Relaxed structures: SrHg2Ga2

Biaxial strain was applied to SrHg2Ga2 in the (110) plane. Positive strain is tensile. The atoms and the rest of the lattice relaxed, so that the only stress is the imposed one.

SrHg2Ga2 (P4/nmm), relaxed in r2SCAN (VASP):
{"group": "P4/nmm", "origin": 2, "cell": {"a": 4.562, "c": 11.437}, "sites": [["Ga", "2b", 0.25, 0.75, 0.5], ["Ga", "2c", 0.25, 0.25, 0.1362], ["Hg", "2a", 0.25, 0.75, 0], ["Hg", "2c", 0.25, 0.25, 0.3664], ["Sr", "2c", 0.25, 0.25, 0.7507]]}

SrHg2Ga2 (P4/nmm), -2% biaxial strain in the (110) plane, relaxed in r2SCAN (VASP):
{"group": "Cmme", "cell": {"a": 6.323, "b": 6.586, "c": 11.209}, "sites": [["Ga", "4b", 0.25, 0, 0.5], ["Ga", "4g", 0, 0.25, 0.8645], ["Hg", "4a", 0.25, 0, 0], ["Hg", "4g", 0, 0.25, 0.633], ["Sr", "4g", 0, 0.25, 0.2494]]}

SrHg2Ga2 (P4/nmm), -2% biaxial strain in the (110) plane, relaxed in PBEsol (VASP):
{"group": "Cmme", "cell": {"a": 6.263, "b": 6.525, "c": 11.147}, "sites": [["Ga", "4b", 0.25, 0, 0.5], ["Ga", "4g", 0, 0.25, 0.8647], ["Hg", "4a", 0.25, 0, 0], ["Hg", "4g", 0, 0.25, 0.6336], ["Sr", "4g", 0, 0.25, 0.2491]]}

SrHg2Ga2 (P4/nmm), -1% biaxial strain in the (110) plane, relaxed in r2SCAN (VASP):
{"group": "Cmme", "cell": {"a": 6.387, "b": 6.509, "c": 11.323}, "sites": [["Ga", "4b", 0.25, 0, 0.5], ["Ga", "4g", 0, 0.25, 0.8639], ["Hg", "4a", 0.25, 0, 0], ["Hg", "4g", 0, 0.25, 0.6332], ["Sr", "4g", 0, 0.25, 0.2495]]}

SrHg2Ga2 (P4/nmm), -1% biaxial strain in the (110) plane, relaxed in PBEsol (VASP):
{"group": "Cmme", "cell": {"a": 6.327, "b": 6.449, "c": 11.261}, "sites": [["Ga", "4b", 0.25, 0, 0.5], ["Ga", "4g", 0, 0.25, 0.864], ["Hg", "4a", 0.25, 0, 0], ["Hg", "4g", 0, 0.25, 0.6339], ["Sr", "4g", 0, 0.25, 0.2491]]}

SrHg2Ga2 (P4/nmm), +1% biaxial strain in the (110) plane, relaxed in r2SCAN (VASP):
{"group": "Cmme", "cell": {"a": 6.403, "b": 6.516, "c": 11.552}, "sites": [["Ga", "4b", 0.25, 0, 0.5], ["Ga", "4g", 0, 0.25, 0.1361], ["Hg", "4a", 0.25, 0, 0], ["Hg", "4g", 0, 0.25, 0.366], ["Sr", "4g", 0, 0.25, 0.751]]}

SrHg2Ga2 (P4/nmm), +1% biaxial strain in the (110) plane, relaxed in PBEsol (VASP):
{"group": "Cmme", "cell": {"a": 6.341, "b": 6.455, "c": 11.488}, "sites": [["Ga", "4b", 0.25, 0, 0.5], ["Ga", "4g", 0, 0.25, 0.1362], ["Hg", "4a", 0.25, 0, 0], ["Hg", "4g", 0, 0.25, 0.3654], ["Sr", "4g", 0, 0.25, 0.7514]]}

SrHg2Ga2 (P4/nmm), +2% biaxial strain in the (110) plane, relaxed in r2SCAN (VASP):
{"group": "Cmme", "cell": {"a": 6.353, "b": 6.581, "c": 11.666}, "sites": [["Ga", "4b", 0.25, 0, 0.5], ["Ga", "4g", 0, 0.25, 0.1357], ["Hg", "4a", 0.25, 0, 0], ["Hg", "4g", 0, 0.25, 0.3655], ["Sr", "4g", 0, 0.25, 0.7515]]}

SrHg2Ga2 (P4/nmm), +2% biaxial strain in the (110) plane, relaxed in PBEsol (VASP):
{"group": "Cmme", "cell": {"a": 6.29, "b": 6.519, "c": 11.602}, "sites": [["Ga", "4b", 0.25, 0, 0.5], ["Ga", "4g", 0, 0.25, 0.1359], ["Hg", "4a", 0.25, 0, 0], ["Hg", "4g", 0, 0.25, 0.3649], ["Sr", "4g", 0, 0.25, 0.752]]}

SrHg2Ga2 (P4/nmm), +2% biaxial strain in the (110) plane, other dimensions held, relaxed in r2SCAN (VASP):
{"group": "Cmme", "cell": {"a": 6.452, "b": 6.581, "c": 11.666}, "sites": [["Ga", "4b", 0.25, 0, 0.5], ["Ga", "4g", 0, 0.25, 0.1357], ["Hg", "4a", 0.25, 0, 0], ["Hg", "4g", 0, 0.25, 0.3662], ["Sr", "4g", 0, 0.25, 0.7514]]}

SrHg2Ga2 (P4/nmm), +2% biaxial strain in the (110) plane, other dimensions held, relaxed in PBEsol (VASP):
{"group": "Cmme", "cell": {"a": 6.391, "b": 6.519, "c": 11.602}, "sites": [["Ga", "4b", 0.25, 0, 0.5], ["Ga", "4g", 0, 0.25, 0.1358], ["Hg", "4a", 0.25, 0, 0], ["Hg", "4g", 0, 0.25, 0.3656], ["Sr", "4g", 0, 0.25, 0.7519]]}
